Ga3O4Cl (P4/mmm)

This crystal was modelled from Y3O4Cl (P4/mmm; itself made from GdBi2O4I by substitution) by replacing Y by Ga.

How was it computed?
Structure relaxed by PBEsol in the program VASP. Also run on that structure: the hybrid HSE06@PBE (GPAW). Relaxed separately: the machine-learned potential MACE-MPA-0.

Computing times, on virtual CPUs of a shared server
Method | k-points | One run
PBEsol (VASP) | 10×10×5 | not given
HSE06@PBE (GPAW) | 6×6×3 | 3.8 min on 4 CPUs
MACE-MPA-0 | n/a | under 1 s on 1 CPU
One run is the wall time to compute the 8-atom cell from scratch, at fixed geometry with those k-points, plus any analysis of its bands, orbitals and charges, which differs between methods.

A machine-learned potential finds that this structure, once disturbed, distorts and gains at least 314 meV per atom.

What does the calculation predict?
Band gap (eV): PBEsol gives 0.11, HSE06@PBE gives 1.53
Formation energy (eV/atom): PBEsol gives −1.337, MACE-MPA-0 gives −1.408
Volume per atom (Å³): PBEsol gives 12.54, MACE-MPA-0 gives 12.19

What is known of its stability?
At 0 K, MACE-MPA-0 finds it unstable, with imaginary vibration at the zone centre (down to 183i cm⁻¹).

Where are the atoms?
The crystal is tetragonal (P4/mmm). Its primitive cell in extended XYZ format, in Å:
8
Lattice="3.5559 0 0 0 3.5559 0 0 0 7.9353" pbc="T T T"
O 1.778 0 1.24
O 0 1.778 1.24
O 0 1.778 6.696
O 1.778 0 6.696
Cl 0 0 3.968
Ga 0 0 0
Ga 1.778 1.778 6.032
Ga 1.778 1.778 1.904